PbVSe3 (Pm-3m)

This crystal was modelled from PbVO3 (Pm-3m) by replacing O by Se.

Method
PBEsol: plane-wave DFT (VASP), gave the structure
LDA+U: local-orbital DFT (GPAW; U = 3.25 eV on V 3d), at the PBEsol geometry
r2SCAN+rVV10: meta-GGA DFT (VASP), at the PBEsol geometry

Computing times, on virtual CPUs of a shared server
Method | k-points | One run
PBEsol (VASP) | 8×8×8 | not given
LDA+U (GPAW) | 8×8×8 | 9.2 min on 2 CPUs
r2SCAN+rVV10 (VASP) | 8×8×8 | not given
HSE06 (VASP) | 4×4×4 | not given
One run is the wall time to compute the 5-atom cell from scratch, at fixed geometry with those k-points, plus any analysis of its bands, orbitals and charges, which differs between methods.

A machine-learned potential finds that this structure, once disturbed, distorts and gains at least 190 meV per atom. The density of states is a broadened average over interpolated bands, and can be 20% or more from the value at the Fermi level itself. PBEsol: This metal's shear constants change too much with the k-mesh or smearing to give. Bulk PbVSe3 was computed with parallel spins. At its relaxed geometry under PBEsol, the lower of two antiparallel starts ends about 65 meV per magnetic atom lower, so the moment, gap and stability given are not the ground state's.

Properties
Property | PBEsol | LDA+U | r2SCAN+rVV10
Formation energy (eV/atom) | −0.276 | n/a | n/a
Spin moment per atom (μB) | 0.24 | 0.35 | 0.23
Volume per atom (Å³) | 22.88 | n/a | n/a
Density of states at E_F (states/eV per atom) | 0.91 | 0.84 | 0.80
Highest phonon at Γ (cm⁻¹) | 239 | n/a | n/a

It has no band gap in PBEsol, and the states at the Fermi level are mainly V d and Se p.

Stability
At 0 K, PBEsol finds it unstable in this magnetic order.

Structure
The crystal is cubic, Pm-3m (No. 221), with a = 4.855 Å. Its sites are Se 3c (0, 1/2, 1/2); V 1b (1/2, 1/2, 1/2); Pb 1a (0, 0, 0).